Magnetic moments of GdTiO3 (Pnma)

The starting structure is Materials Project mp-510278.

Method
VASP relaxed the atoms and the lattice in PBE+U, with PBE PAW potentials (O, Ti_pv, Gd), a 520 eV cutoff, Gaussian smearing of 0.05 eV, U = 6 eV on Gd f and 4×3×4 k-points along the computed cell's own vectors. The spins are collinear and spin–orbit coupling is left out, so no moment has an orbital part. An atom's moment is the part within a sphere round it, so the atoms' moments needn't add up to the cell's. In a test, a search of spin orders like the one below ended with antiparallel spins for three in four known antiferromagnets, and with parallel ones for seven in eight ferromagnets.

Computing times, on virtual CPUs of a shared server
Method | k-points | Work | Runs | Total CPU time
PBE+U (VASP) | 4×3×4 | 1 cell of 20 atoms, relaxed | 7 | 9.2 h
A total includes any relaxation, mostly from another method's geometry, and further runs for band edges, spin states, other properties or references, whose cells and meshes can differ.

The PBE+U formation energy is against the pure elements, each relaxed by the same method. It includes the fitted corrections of Wang et al. (2021) that the Materials Project uses: −0.687 eV for each O. In a test on known compounds, such values lay typically 0.05 eV per atom from measured enthalpies, and over 0.18 in one case of ten. It doesn't show whether the crystal is stable against other compounds.

Results
Property | Method and value
Net spin moment of the 20-atom cell | PBE+U gives 24.01 μB
Formation energy | PBE+U gives −3.581 eV/atom
Volume | PBE+U gives 12.02 Å³ per atom

In PBE+U the state given has antiparallel spins that don't cancel, and no gap or one of under 0.1 eV. Its spins started with sizes of 0.6 μB on Ti and 7 μB on Gd. The crystal was first relaxed from a start with parallel spins, and two other patterns of signs were then tried at that geometry. The lower lay 2 meV per atom of Gd or Ti below the first state, so it was relaxed in its turn and is the one given. The first had parallel spins, with a net moment of 32.00 μB for this cell. So small a difference leaves the true order open. The relaxation kept the symmetry of the atoms and their starting spins. Any distortions of under 0.02 Å were then averaged out.

Structure
The crystal is orthorhombic (Pnma). Its 20-atom cell in JSON:
{"lattice_angstrom": [[5.7339, 0.0, 0.0], [0.0, 7.753, 0.0], [0.0, 0.0, 5.4092]], "species": ["O", "O", "O", "O", "O", "O", "O", "O", "O", "O", "O", "O", "Ti", "Ti", "Ti", "Ti", "Gd", "Gd", "Gd", "Gd"], "fractional": [[0.4622, 0.25, 0.111], [0.0378, 0.75, 0.611], [0.9622, 0.25, 0.389], [0.5378, 0.75, 0.889], [0.2999, 0.0548, 0.6939], [0.2001, 0.9452, 0.1939], [0.7999, 0.4452, 0.8061], [0.7001, 0.5548, 0.3061], [0.7001, 0.9452, 0.3061], [0.7999, 0.0548, 0.8061], [0.2001, 0.5548, 0.1939], [0.2999, 0.4452, 0.6939], [0.5, 0.0, 0.0], [0.0, 0.0, 0.5], [0.0, 0.5, 0.5], [0.5, 0.5, 0.0], [0.069, 0.25, 0.9802], [0.431, 0.75, 0.4802], [0.569, 0.25, 0.5198], [0.931, 0.75, 0.0198]]}

Spin moments in μB, in the same order of atoms:
PBE+U: −0.01 −0.01 −0.01 −0.01 −0.01 −0.01 −0.01 −0.01 −0.01 −0.01 −0.01 −0.01 −0.84 −0.84 −0.84 −0.84 6.80 6.80 6.80 6.80

Experiment
The measured lattice constant c is 5.402 Å (quoted by Grisolia et al., 2014), while PBE+U gives 5.409 Å. The measured lattice constant a is 5.697 Å (quoted by Grisolia et al., 2014), while PBE+U gives 5.734 Å. The measured lattice constant b is 7.68 Å (quoted by Grisolia et al., 2014), while PBE+U gives 7.753 Å. The measured saturation moment per atom is 1.2 μB (Lovinger et al., 2020; one of 2 reports; it includes the orbital moment), while PBE+U gives 1.20 μB.